Relaxed structures: GeSi3

In GeSi3, one Si atom in 18 (site 2 of 9) was replaced by P or Ga. All runs used one cell of 24 atoms, in which the atoms and the lattice relaxed.

P substituting for Si (site 2 of 9) in GeSi3 (Pm), 1 in 18, relaxed in PBE (VASP):
24
Lattice="3.9107 -6.7759 0.0043 3.9107 6.7759 -0.0043 -3.9107 -0.0105 9.5118" pbc="T T T"
Si 3.911 -4.536 1.63
Si 1.943 -1.127 1.573
Si 5.878 -1.127 1.573
P 3.911 2.256 1.651
Si 0 -0.007 2.343
Si 3.911 -0.014 2.348
Si 1.969 -3.385 2.382
Si 1.942 3.391 2.378
Si 1.946 -3.407 4.75
Ge 0 -0.008 4.749
Si 1.965 3.369 4.745
Ge 3.911 0.018 4.767
Si 0 -2.293 5.507
Si 3.911 -2.297 5.478
Si 1.973 -5.621 5.578
Si 1.938 1.155 5.574
Ge 0 -2.241 7.908
Si -1.96 1.091 7.94
Si 1.96 1.091 7.94
Ge 0 4.55 7.908
Ge 0 -4.55 8.743
Si -1.949 -1.112 8.728
Si 1.949 -1.112 8.728
Ge 0 2.229 8.741

Ga substituting for Si (site 2 of 9) in GeSi3 (Pm), 1 in 18, relaxed in PBE (VASP):
24
Lattice="3.9164 -6.7915 -0.0313 3.9164 6.7915 0.0313 -3.9164 0.04 9.6115" pbc="T T T"
Si 3.916 -4.504 1.631
Si 1.968 -1.126 1.599
Si 5.864 -1.126 1.599
Ga 3.916 2.294 1.667
Si 1.982 -3.369 2.417
Si 0 0.01 2.366
Si 3.916 -0.019 2.361
Si 1.935 3.423 2.449
Si 1.974 -3.364 4.789
Ge 0 0.024 4.787
Ge 3.916 0.014 4.765
Si 1.943 3.428 4.82
Si 1.948 -5.617 5.578
Si 0 -2.267 5.567
Si 3.916 -2.261 5.602
Si 1.969 1.175 5.609
Ge 0 -2.205 7.983
Si -1.959 1.138 7.977
Si 1.959 1.138 7.977
Ge 0 4.581 8.03
Ge 0 -4.526 8.82
Si -1.959 -1.073 8.83
Si 1.959 -1.073 8.83
Ge 0 2.241 8.835
